V2Bi2Ga2O9 (Pbam)

The starting structure is that of Bi2Fe2Ga2O9 (Pbam), with Fe replaced by V.

VASP relaxed the atoms and the lattice in PBE+U, with PBE PAW potentials (O, V_pv, Ga_d, Bi), a 520 eV cutoff, Gaussian smearing of 0.05 eV, U = 3.25 eV on V d and 3×3×4 k-points along the computed cell's own vectors. r2SCAN was run once at that geometry, with no U, from the same starting spins. The spins are collinear and spin–orbit coupling is left out, so no moment has an orbital part. An atom's moment is the part within a sphere round it, so the atoms' moments needn't add up to the cell's. In a test, such moments on V to Ni lay typically 0.2 to 0.4 μB from measured ordered moments. In a test, a search of spin orders like the one below ended with antiparallel spins for three in four known antiferromagnets, and with parallel ones for seven in eight ferromagnets.

Computing times, on virtual CPUs of a shared Intel Xeon server
Method | k-points | Work | Runs | Total CPU time
PBE+U (VASP) | 3×3×4 | 1 cell of 30 atoms, relaxed | 9 | 28 h
r2SCAN (VASP) | 3×3×4 | 1 cell of 30 atoms, fixed geometry | 1 | 8 h
A total includes any relaxation, mostly from another method's geometry, and further runs for band edges, spin states, other properties or references, whose cells and meshes can differ.

A machine-learned potential finds that the relaxed structure, once disturbed, distorts and gains about 6 meV per atom or more. The PBE+U formation energy is against the pure elements, each relaxed by the same method but with no U on V. It includes the fitted corrections of Wang et al. (2021) that the Materials Project uses: −0.687 eV for each O and −1.700 eV for each V. In a test on known compounds, such values lay typically 0.05 eV per atom from measured enthalpies, and over 0.18 in one case of ten. It doesn't show whether the crystal is stable against other compounds.

Property | Method and value
Net spin moment of the 30-atom cell | PBE+U gives 0.00 μB, r2SCAN gives 0.00 μB
Formation energy | PBE+U gives −2.163 eV/atom
Volume | PBE+U gives 14.10 Å³ per atom

In PBE+U the state given has antiparallel spins that cancel, and a gap at the computed k-points. Its spins started with sizes of 3 μB on V. The crystal was first relaxed from a start with parallel spins, and two other patterns of signs were then tried at that geometry. The lower lay 2 meV per atom of V below the first state, so it was relaxed in its turn and is the one given. The first had parallel spins, with a net moment of 8.00 μB for this cell. So small a difference leaves the true order open. The relaxation kept the symmetry of the atoms and their starting spins. Any distortions of under 0.02 Å were then averaged out.

The crystal is orthorhombic (Pbam). Its 30-atom cell in fractional coordinates:
a, b, c = 8.199, 8.52, 6.057 Å; α, β, γ = 90°, 90°, 90°
O 0.6236 0.7108 0.2461
O 0.3764 0.2892 0.7539
O 0.1236 0.7892 0.2461
O 0.3468 0.5635 0
O 0.6532 0.4365 0
O 0.1236 0.7892 0.7539
O 0.3764 0.2892 0.2461
O 0 0.5 0.5
O 0.8764 0.2108 0.7539
O 0.8468 0.9365 0
O 0.3617 0.5937 0.5
O 0.8617 0.9063 0.5
O 0.1532 0.0635 0
O 0.1383 0.0937 0.5
O 0.5 0 0.5
O 0.6383 0.4063 0.5
O 0.6236 0.7108 0.7539
O 0.8764 0.2108 0.2461
V 0.5 0.5 0.74
V 0 0 0.26
V 0 0 0.74
V 0.5 0.5 0.26
Ga 0.6463 0.84 0.5
Ga 0.8537 0.34 0.5
Ga 0.1463 0.66 0.5
Ga 0.3537 0.16 0.5
Bi 0.6856 0.1792 0
Bi 0.3144 0.8208 0
Bi 0.1856 0.3208 0
Bi 0.8144 0.6792 0

Spin moments in μB, in the same order of atoms:
PBE+U: 0.01 −0.01 −0.01 0.00 0.00 0.01 0.01 0.00 0.01 0.00 0.00 0.00 0.00 0.00 0.00 0.00 −0.01 −0.01 1.86 1.86 −1.86 −1.86 0.00 0.00 0.00 0.00 0.00 0.00 0.00 0.00
r2SCAN: 0.01 −0.01 −0.01 0.00 0.00 0.01 0.01 0.00 0.01 0.00 0.00 0.00 0.00 0.00 0.00 0.00 −0.01 −0.01 1.78 1.78 −1.78 −1.78 0.00 0.00 0.00 0.00 0.00 0.00 0.00 0.00